Relaxed structures: FeAl2

One point defect at a time was put into FeAl2: Al vacancy; Fe vacancy. The perfect cell has 48 atoms. Its lattice was held, and the atoms relaxed.

A neutral Al vacancy in FeAl2 (Fddd), 48-atom cell, spin-polarized, relaxed in r2SCAN (doubtful):
47
Lattice="4.5917 -7.6915 0 -4.5917 -7.6915 0 4.5917 0 -8.5182" pbc="T T T"
Fe 4.59 -11.56 -8.502
Al 4.567 -9.023 -8.477
Fe 6.905 -7.695 -8.498
Al 6.943 -5.208 -8.517
Fe 4.595 -3.841 -8.51
Al 4.7 -14.142 -8.378
Al 3.473 -10.904 -6.381
Fe 5.74 -9.638 -6.389
Fe 1.148 -9.506 -6.389
Al 3.301 -8.174 -6.402
Al 5.74 -7.154 -6.389
Fe 3.473 -5.73 -6.445
Al 1.148 -4.519 -6.389
Al 5.74 -4.42 -6.389
Al 3.415 -3.212 -6.396
Al 3.587 -0.482 -6.375
Fe 3.415 -13.422 -6.333
Al 2.188 -6.45 -4.399
Fe 2.292 -11.532 -4.267
Al 4.607 -10.197 -4.254
Fe 4.574 -7.695 -4.279
Al 4.536 -5.208 -4.26
Fe 2.297 -3.868 -4.275
Al 2.321 -1.332 -4.3
Al 2.268 -14.046 -4.239
Al 0.001 -10.218 -4.244
Al 2.299 -9.047 -4.229
Fe -0.018 -7.706 -4.204
Al -0.009 -5.188 -4.233
Al 1.141 -0.589 -2.157
Fe 1.129 -13.46 -2.126
Al 1.148 -10.959 -2.124
Fe -1.148 -9.616 -2.13
Fe 3.444 -9.616 -2.13
Al 1.155 -8.281 -2.102
Al -1.148 -7.104 -2.13
Al 3.444 -7.056 -2.13
Fe 1.166 -5.768 -2.133
Al -1.148 -4.424 -2.13
Al 3.444 -4.419 -2.13
Al 1.148 -3.267 -2.135
Fe -2.278 -7.706 -0.055
Al -2.297 -10.218 -0.015
Al 2.28 -10.197 -0.006
Al 0.027 -6.354 -0.02
Al -2.287 -5.188 -0.026
Al -0.003 -1.355 -0.03

A neutral Al vacancy in FeAl2 (Fddd), 48-atom cell, spin-polarized, relaxed in PBEsol:
47
Lattice="4.5966 -7.7023 0 -4.5966 -7.7023 0 4.5966 0 -8.5089" pbc="T T T"
Fe 4.6 -11.577 -8.494
Fe 6.922 -7.704 -8.489
Al 4.565 -9.043 -8.438
Al 4.687 -14.131 -8.329
Al 3.48 -10.925 -6.369
Fe 5.746 -9.687 -6.382
Fe 1.149 -9.583 -6.382
Al 3.219 -8.115 -6.387
Al 5.746 -7.201 -6.382
Fe 3.54 -5.711 -6.415
Al 1.149 -4.594 -6.382
Al 5.746 -4.453 -6.382
Al 3.415 -3.223 -6.394
Al 3.676 -0.413 -6.376
Fe 3.355 -13.413 -6.348
Al 2.208 -6.429 -4.434
Al 4.615 -10.197 -4.251
Fe 4.57 -7.704 -4.275
Al 4.545 -5.22 -4.251
Fe 2.295 -3.875 -4.269
Al 2.33 -1.341 -4.325
Al 2.255 -14.053 -4.248
Fe 2.297 -11.54 -4.25
Al 0.007 -10.242 -4.244
Al 2.298 -9.066 -4.226
Fe -0.005 -7.729 -4.192
Al -0.036 -5.199 -4.245
Al 1.143 -0.59 -2.169
Fe 1.136 -13.487 -2.11
Al 1.149 -10.985 -2.116
Fe -1.149 -9.621 -2.127
Fe 3.447 -9.621 -2.127
Al 1.155 -8.292 -2.085
Al -1.149 -7.111 -2.127
Al 3.447 -7.067 -2.127
Fe 1.162 -5.785 -2.144
Al -1.149 -4.418 -2.127
Al 3.447 -4.416 -2.127
Al 1.15 -3.283 -2.139
Fe -2.293 -7.729 -0.062
Al -2.306 -10.242 -0.011
Al 2.28 -10.197 -0.003
Al 0.043 -6.351 -0.006
Al -2.262 -5.199 -0.01
Al 2.35 -5.22 -0.004
Fe 0.001 -3.838 -0.005
Al 0 -1.364 -0.029

A neutral Fe vacancy in FeAl2 (Fddd), 48-atom cell, relaxed in r2SCAN:
{"group": "F222", "cell": {"a": 9.183, "b": 15.383, "c": 17.036}, "sites": [["Al", "8f", 0, 0.0863, 0.5], ["Al", "8f", 0, 0.0871, 0], ["Al", "8i", 0.25, 0.0813, 0.75], ["Al", "8i", 0.25, 0.0946, 0.25], ["Al", "16k", 0.0089, 0.1609, 0.7515], ["Al", "16k", 0.125, 0.2126, 0.876], ["Al", "16k", 0.1251, 0.0381, 0.8761], ["Al", "16k", 0.1253, 0.0397, 0.3739], ["Al", "16k", 0.1254, 0.2139, 0.3736], ["Al", "16k", 0.2489, 0.1628, 0.4993], ["Fe", "4d", 0.25, 0.25, 0.75], ["Fe", "8e", 0.2474, 0, 0.5], ["Fe", "8f", 0, 0.2498, 0.5], ["Fe", "8g", 0, 0, 0.2491], ["Fe", "16k", 0.1226, 0.1255, 0.1247], ["Fe", "16k", 0.1255, 0.1247, 0.6256]]}

A neutral Fe vacancy in FeAl2 (Fddd), 48-atom cell, relaxed in PBEsol:
{"group": "F222", "cell": {"a": 9.193, "b": 15.405, "c": 17.018}, "sites": [["Al", "8f", 0, 0.0865, 0.5], ["Al", "8f", 0, 0.0874, 0], ["Al", "8i", 0.25, 0.0811, 0.75], ["Al", "8i", 0.25, 0.0954, 0.25], ["Al", "16k", 0.0094, 0.1606, 0.7515], ["Al", "16k", 0.125, 0.2129, 0.8761], ["Al", "16k", 0.1251, 0.0378, 0.8761], ["Al", "16k", 0.1254, 0.0394, 0.3738], ["Al", "16k", 0.1256, 0.2139, 0.3735], ["Al", "16k", 0.2488, 0.1626, 0.4993], ["Fe", "4d", 0.25, 0.25, 0.75], ["Fe", "8e", 0.2474, 0, 0.5], ["Fe", "8f", 0, 0.2497, 0.5], ["Fe", "8g", 0, 0, 0.249], ["Fe", "16k", 0.1228, 0.1256, 0.1248], ["Fe", "16k", 0.1256, 0.1246, 0.6256]]}
